Relaxed structures: SnGe3

Films of SnGe3 with (11-20) faces were cut to different thicknesses. Hydrogen caps every broken bond. The in-plane lattice was held at the bulk's, and all atoms relaxed.

SnGe3 (P3m1), relaxed in PBEsol (GPAW):
{"group": "P3m1", "cell": {"a": 4.154, "c": 6.875}, "sites": [["Ge", "1b", "1/3", "2/3", 0.5499], ["Ge", "1c", "2/3", "1/3", 0.0775], ["Ge", "1c", "2/3", "1/3", 0.4371], ["Sn", "1b", "1/3", "2/3", 0.9355]]}

The (11-20) surface of SnGe3 (P3m1), 4.2 Å film, hydrogen-capped, relaxed in PBEsol (GPAW):
16
Lattice="6.8747 0 0 0 7.1951 0 0 0 17.8844" pbc="T T F"
H 6.836 2.094 6.458
H 3.635 1.808 6.714
H 6.782 5.182 6.662
H 3.336 5.38 6.693
Sn 0.438 1.218 7.866
Ge 6.332 6.002 7.915
Ge 3.057 1.143 8.007
Ge 3.886 6.041 7.999
Ge 3.886 2.443 9.885
Ge 3.057 4.741 9.878
Ge 6.332 2.404 9.97
Sn 0.438 4.815 10.018
H 6.782 1.585 11.223
H 3.336 1.783 11.192
H 3.635 5.406 11.171
H 6.836 5.692 11.427

The (11-20) surface of SnGe3 (P3m1), 6.2 Å film, hydrogen-capped, relaxed in PBEsol (GPAW):
20
Lattice="6.8747 0 0 0 7.1951 0 0 0 19.9615" pbc="T T F"
H 6.87 2.12 6.446
H 6.74 5.178 6.598
H 3.296 5.382 6.747
H 3.667 1.802 6.755
Sn 0.445 1.213 7.847
Ge 6.333 5.997 7.867
Ge 3.068 1.154 8.049
Ge 3.885 6.033 8.044
Ge 3.884 2.42 9.981
Ge 6.355 2.375 9.981
Sn 0.43 4.807 9.981
Ge 3.077 4.768 9.981
Ge 3.068 1.154 11.912
Ge 3.885 6.033 11.918
Sn 0.445 1.213 12.115
Ge 6.333 5.997 12.095
H 3.667 1.802 13.207
H 3.296 5.382 13.215
H 6.74 5.178 13.364
H 6.87 2.12 13.515

The (11-20) surface of SnGe3 (P3m1), 8.3 Å film, hydrogen-capped, relaxed in PBEsol (GPAW):
24
Lattice="6.8747 0 0 0 7.1951 0 0 0 22.0385" pbc="T T F"
H 0.032 2.11 6.392
H 6.709 5.17 6.575
H 3.695 1.808 6.801
H 3.271 5.381 6.791
Sn 0.444 1.213 7.811
Ge 6.332 5.999 7.848
Ge 3.062 1.157 8.081
Ge 3.887 6.037 8.075
Ge 6.351 2.381 9.941
Ge 3.877 2.413 10.024
Sn 0.433 4.809 9.962
Ge 3.085 4.781 10.026
Ge 3.085 1.183 12.013
Ge 3.877 6.011 12.015
Sn 0.433 1.211 12.076
Ge 6.351 5.979 12.097
Ge 3.887 2.439 13.964
Ge 3.062 4.754 13.958
Ge 6.332 2.401 14.191
Sn 0.444 4.811 14.228
H 3.271 1.784 15.248
H 3.695 5.406 15.237
H 6.709 1.572 15.463
H 0.032 5.708 15.647
